Relaxed structures: Ti3Rh6SnGe2

In Ti3Rh6SnGe2, every Ge atom was replaced by In or Pb. Each began in the structure of Ti3Rh6SnGe2, and the atoms and the lattice relaxed within its symmetry.

Ti3Rh6SnGe2 (Immm), relaxed in HSE06:
{"group": "Immm", "cell": {"a": 4.006, "b": 7.156, "c": 12.044}, "sites": [["Ge", "4j", 0, 0.5, 0.3326], ["Rh", "4h", 0, 0.2636, 0.5], ["Rh", "8l", 0, 0.2439, 0.1688], ["Sn", "2d", 0, 0.5, 0], ["Ti", "2a", 0, 0, 0], ["Ti", "4i", 0, 0, 0.3298]]}

Ti3Rh6In2Sn (Immm), relaxed in PBEsol:
{"group": "Immm", "cell": {"a": 4.155, "b": 7.063, "c": 12.459}, "sites": [["In", "4j", 0, 0.5, 0.3355], ["Rh", "4h", 0, 0.2439, 0.5], ["Rh", "8l", 0, 0.2525, 0.1666], ["Sn", "2d", 0, 0.5, 0], ["Ti", "2a", 0, 0, 0], ["Ti", "4i", 0, 0, 0.3306]]}

Ti3Rh6In2Sn (Immm), relaxed in HSE06:
{"group": "Immm", "cell": {"a": 4.187, "b": 7.004, "c": 12.546}, "sites": [["In", "4j", 0, 0.5, 0.3362], ["Rh", "4h", 0, 0.2406, 0.5], ["Rh", "8l", 0, 0.2531, 0.1665], ["Sn", "2d", 0, 0.5, 0], ["Ti", "2a", 0, 0, 0], ["Ti", "4i", 0, 0, 0.3304]]}

Ti3Rh6SnPb2 (Immm), relaxed in PBEsol:
{"group": "Immm", "cell": {"a": 4.109, "b": 7.415, "c": 12.338}, "sites": [["Pb", "4j", 0, 0.5, 0.3358], ["Rh", "4h", 0, 0.2383, 0.5], ["Rh", "8l", 0, 0.2559, 0.1651], ["Sn", "2d", 0, 0.5, 0], ["Ti", "2a", 0, 0, 0], ["Ti", "4i", 0, 0, 0.3332]]}

Ti3Rh6SnPb2 (Immm), relaxed in HSE06:
{"group": "Immm", "cell": {"a": 4.133, "b": 7.357, "c": 12.413}, "sites": [["Pb", "4j", 0, 0.5, 0.3344], ["Rh", "4h", 0, 0.2419, 0.5], ["Rh", "8l", 0, 0.2544, 0.1648], ["Sn", "2d", 0, 0.5, 0], ["Ti", "2a", 0, 0, 0], ["Ti", "4i", 0, 0, 0.3341]]}

Ti3Rh6SnPb2 (Immm), held on the lattice of Ti3Rh6SnGe2, relaxed in r2SCAN:
{"group": "Immm", "cell": {"a": 4.01, "b": 7.217, "c": 12.075}, "sites": [["Pb", "4j", 0, 0.5, 0.3355], ["Rh", "4h", 0, 0.2409, 0.5], ["Rh", "8l", 0, 0.2549, 0.1653], ["Sn", "2d", 0, 0.5, 0], ["Ti", "2a", 0, 0, 0], ["Ti", "4i", 0, 0, 0.3329]]}

Ti3Rh6SnPb2 (Immm), held on the lattice of Ti3Rh6SnGe2, relaxed in PBEsol:
{"group": "Immm", "cell": {"a": 3.985, "b": 7.197, "c": 11.994}, "sites": [["Pb", "4j", 0, 0.5, 0.3357], ["Rh", "4h", 0, 0.2406, 0.5], ["Rh", "8l", 0, 0.2549, 0.1654], ["Sn", "2d", 0, 0.5, 0], ["Ti", "2a", 0, 0, 0], ["Ti", "4i", 0, 0, 0.3327]]}

Ti3Rh6SnPb2 (Immm), held on the lattice of Ti3Rh6SnGe2, relaxed in HSE06:
{"group": "Immm", "cell": {"a": 4.005, "b": 7.159, "c": 12.045}, "sites": [["Pb", "4j", 0, 0.5, 0.3346], ["Rh", "4h", 0, 0.2431, 0.5], ["Rh", "8l", 0, 0.2538, 0.1652], ["Sn", "2d", 0, 0.5, 0], ["Ti", "2a", 0, 0, 0], ["Ti", "4i", 0, 0, 0.3334]]}
